Relaxed structures: CuPN2

In CuPN2, every P atom was replaced by As or Sb. Each began in the structure of CuPN2, and the atoms and the lattice relaxed within its symmetry.

CuPN2 (I-42d), relaxed in GAM (VASP):
{"group": "I-42d", "cell": {"a": 4.59, "c": 7.627}, "sites": [["Cu", "4a", 0, 0, 0], ["N", "8d", 0.1527, 0.75, 0.625], ["P", "4b", 0, 0, 0.5]]}

CuPN2 (I-42d), relaxed in r2SCANh (VASP):
{"group": "I-42d", "cell": {"a": 4.465, "c": 7.627}, "sites": [["Cu", "4a", 0, 0, 0], ["N", "8d", 0.1623, 0.75, 0.625], ["P", "4b", 0, 0, 0.5]]}

CuAsN2 (I-42d), relaxed in GAM (VASP):
{"group": "I-42d", "cell": {"a": 4.746, "c": 8.396}, "sites": [["As", "4b", 0, 0, 0.5], ["Cu", "4a", 0, 0, 0], ["N", "8d", 0.191, 0.75, 0.625]]}

CuSbN2 (I-42d), relaxed in GAM (VASP):
{"group": "I-42d", "cell": {"a": 4.903, "c": 9.386}, "sites": [["Cu", "4a", 0, 0, 0], ["N", "8d", 0.2219, 0.75, 0.625], ["Sb", "4b", 0, 0, 0.5]]}

CuSbN2 (I-42d), relaxed in r2SCANh (VASP):
{"group": "I-42d", "cell": {"a": 4.755, "c": 9.371}, "sites": [["Cu", "4a", 0, 0, 0], ["N", "8d", 0.235, 0.75, 0.625], ["Sb", "4b", 0, 0, 0.5]]}

CuAsN2 (I-42d), held on the lattice of CuPN2, relaxed in GAM (VASP):
{"group": "I-42d", "cell": {"a": 4.591, "c": 7.627}, "sites": [["As", "4b", 0, 0, 0.5], ["Cu", "4a", 0, 0, 0], ["N", "8d", 0.2014, 0.75, 0.625]]}
